Trigonal NaKO from first principles

NaKO was built from CsKO (R3m) by replacing Cs by Na.

Structure relaxed by PBEsol in the program VASP. Also run on that structure: the hybrid HSE06 (VASP). Relaxed separately: the machine-learned potential MACE-MPA-0.

Computing times, on virtual CPUs of a shared Intel Xeon server
Method | k-points | One run
PBEsol (VASP) | 10×10×10 | not given
r2SCAN (Quantum ESPRESSO) | 10×10×10 | 4.6 min on 8 CPUs
TASK (VASP) | 10×10×10 | not given
HSEsol (VASP) | 6×6×6 | not given
HSE06 (VASP) | 6×6×6 | not given
RPA@r2SCAN (VASP) | n/a | not given
HSE06+BSE (VASP) | 9×9×9 | not given
MACE-MPA-0 | n/a | under 1 s on 1 CPU
One run is the wall time to compute the 3-atom cell from scratch, at fixed geometry with those k-points, plus any analysis of its bands, orbitals and charges, which differs between methods. The time of a method with +BSE in its name includes its semilocal bands and screening, but not the run whose gap it borrows. The RPA's time for a cell covers about twenty starts of its program, on the primitive cell and several k-meshes, which count as one run.

The cell's proportions changed by 44% as it relaxed. For the thermal conductivity, force constants were fitted to randomly displaced supercells, with k-meshes of their own, for the phonons' Boltzmann equation with three-phonon, four-phonon and isotope scattering. The crystal is perfect, ordered and at its 0 K volume, and conduction and scattering by electrons are left out. With PBEsol, half of about 90 measured crystals came within a fifth and nine in ten within a factor of 1.7, not counting the softest and most anharmonic, for which no value is given. Heat that tunnels between modes is added, by Wigner's formula. A random alloy can conduct several times less than an ordered one, and tens of times less if its masses differ widely.

Property | Method and value
Band gap (eV) | PBEsol gives 1.52, HSE06 gives 2.85
Formation energy (eV/atom) | PBEsol gives −1.107, MACE-MPA-0 gives −1.162
Volume per atom (Å³) | PBEsol gives 18.89, MACE-MPA-0 gives 19.72
Mean lattice thermal conductivity at 300 K (W/(m K)) | PBEsol gives 3.40

In PBEsol the gap is indirect; the valence edge is mainly O p; the conduction edge is mainly Na s and K s. TASK in the program VASP disagrees on the band gap, giving 4.09 eV. Excitons were added by the Bethe-Salpeter equation (HSE06+BSE, in VASP), on r2SCAN bands moved rigidly to the gap of HSE06. In tests, such excitons' binding energies lay 10 to 90% above those of published calculations. The ions are held still. In a polar crystal their screening weakens the real binding, at times severalfold if it is well under 1 eV. HSE06's gap is often 1 to 3 eV too narrow in a wide-gap crystal, and about 1 eV in a thin film, which puts the excitons too low by as much, and an index up to 15% too high. In HSE06+BSE, the lowest direct exciton's binding energy is 0.68 eV and the lowest bright exciton's energy is 2.29 eV. The binding energy counts from the smallest direct gap, and that exciton is bright.

A sample of this composition has been made, with a cell that fits P4/nmm (Sabrowsky and Schröer, 1982).

At 0 K, PBEsol finds no imaginary vibration at the zone centre. The RPA's numerical error is about 5 meV per atom in a crystal with a clear gap and 15 in one without, or at times three times that, so it doesn't resolve smaller differences. In RPA@r2SCAN (VASP), at the PBEsol geometry and so with some strain energy, this crystal's formation energy from the elements is −1.247 eV/atom.

The crystal is trigonal (R3m). Its primitive cell in POSCAR format:
NaKO
1.0
-1.9795 3.4286 0
1.9795 3.4286 0
-1.9795 -1.1429 -4.1758
O K Na
1 1 1
Direct
0.2783 0.4433 0.165
0.5013 0.9974 0.4961
0.9866 0.0269 0.0403